Relaxed structures: NiAgSn2

In NiAgSn2, every Sn atom was replaced by Ge or In. Each began in the structure of NiAgSn2, and the atoms and the lattice relaxed within its symmetry.

NiAgGe2 (P21/m), relaxed in HSE06 (our DFT code):
{"group": "P2_1/m", "cell": {"a": 6.224, "b": 3.055, "c": 6.816, "beta": 100.26}, "sites": [["Ag", "2e", 0.4591, 0.25, 0.2097], ["Ge", "2e", 0.1485, 0.75, 0.9166], ["Ge", "2e", 0.2037, 0.25, 0.546], ["Ni", "2e", 0.1068, 0.75, 0.2678]]}

NiAgIn2 (P21/m), relaxed in r2SCAN (VASP):
{"group": "P2_1/m", "cell": {"a": 5.603, "b": 4.295, "c": 6.712, "beta": 114.5}, "sites": [["Ag", "2e", 0.1794, 0.75, 0.7616], ["In", "2e", 0.2417, 0.25, 0.0885], ["In", "2e", 0.3523, 0.25, 0.5914], ["Ni", "2e", 0.1376, 0.75, 0.3159]]}

NiAgIn2 (P21/m), relaxed in HSE06 (our DFT code):
{"group": "P2_1/m", "cell": {"a": 5.639, "b": 4.355, "c": 6.49, "beta": 113.12}, "sites": [["Ag", "2e", 0.4199, 0.25, 0.2213], ["In", "2e", 0.1332, 0.75, 0.9033], ["In", "2e", 0.2463, 0.25, 0.5978], ["Ni", "2e", 0.1918, 0.75, 0.3285]]}

NiAgIn2 (P21/m), held on the lattice of NiAgSn2, relaxed in PBEsol (our DFT code):
{"group": "P2_1/m", "cell": {"a": 5.48, "b": 4.06, "c": 7.189, "beta": 111.55}, "sites": [["Ag", "2e", 0.4131, 0.25, 0.2254], ["In", "2e", 0.1659, 0.75, 0.9162], ["In", "2e", 0.2381, 0.25, 0.5687], ["Ni", "2e", 0.1618, 0.75, 0.302]]}

NiAgIn2 (P21/m), held on the lattice of NiAgSn2, relaxed in HSE06 (our DFT code):
{"group": "P2_1/m", "cell": {"a": 5.639, "b": 4.028, "c": 7.206, "beta": 110.16}, "sites": [["Ag", "2e", 0.4196, 0.25, 0.2175], ["In", "2e", 0.1472, 0.75, 0.9064], ["In", "2e", 0.2344, 0.25, 0.5665], ["Ni", "2e", 0.1592, 0.75, 0.2982]]}
